Relaxed structures: MoP

The amount of Se in strained MoP was varied, by putting it in place of one P atom in cells of 36, 16 and 8 atoms. In each cell the atoms and the lattice normal to the strained plane relaxed.

MoP (P-6m2), under -0.8% of biaxial strain in the (0001) plane, relaxed in PBE (Quantum ESPRESSO):
{"group": "P-6m2", "cell": {"a": 3.215, "c": 3.208}, "sites": [["Mo", "1e", "2/3", "1/3", 0], ["P", "1b", 0, 0, 0.5]]}

Se substituting for P in MoP (P-6m2), under -0.8% of biaxial strain in the (0001) plane, 5.56% Se, relaxed in PBE (Quantum ESPRESSO):
{"group": "R3m", "cell": {"a": 9.646, "c": 19.324}, "sites": [["Mo", "9b", 0.1048, 0.5524, 0.7232], ["Mo", "9b", 0.1052, 0.5526, 0.5544], ["Mo", "9b", 0.1107, 0.2214, 0.3891], ["Mo", "9b", 0.1107, 0.5554, 0.389], ["Mo", "9b", 0.1107, 0.5554, 0.2224], ["Mo", "9b", 0.1109, 0.2218, 0.2219], ["P", "3a", 0, 0, 0.1376], ["P", "3a", 0, 0, 0.3052], ["P", "3a", 0, 0, 0.4731], ["P", "3a", 0, 0, 0.6393], ["P", "3a", 0, 0, 0.8059], ["P", "18c", 0.0002, 0.3357, 0.9722], ["P", "18c", 0.0004, 0.3326, 0.4722], ["Se", "3a", 0, 0, 0.9722]]}

Se substituting for P in MoP (P-6m2), under -0.8% of biaxial strain in the (0001) plane, 12.5% Se, relaxed in PBE (Quantum ESPRESSO):
{"group": "P-6m2", "cell": {"a": 6.43, "c": 6.475}, "sites": [["Mo", "2h", "1/3", "2/3", 0.2501], ["Mo", "6n", 0.3414, 0.1707, 0.2456], ["P", "1a", 0, 0, 0], ["P", "3j", 0.0025, 0.5012, 0], ["P", "3k", 0.5001, 0.0002, 0.5], ["Se", "1b", 0, 0, 0.5]]}

Se substituting for P in MoP (P-6m2), under -0.8% of biaxial strain in the (0001) plane, 25% Se, relaxed in PBE (Quantum ESPRESSO):
8
Lattice="3.2152 0 -3.2739 -3.2152 0 -3.2739 0 5.5689 -3.2739" pbc="T T T"
Se 0 3.729 -8.185
P -1.601 0.925 -4.911
P 1.601 0.925 -4.911
P 0 3.708 -4.911
Mo -1.608 2.736 -3.274
Mo 1.608 2.736 -3.274
Mo 0 0.046 -3.244
Mo 0 0.046 -0.03
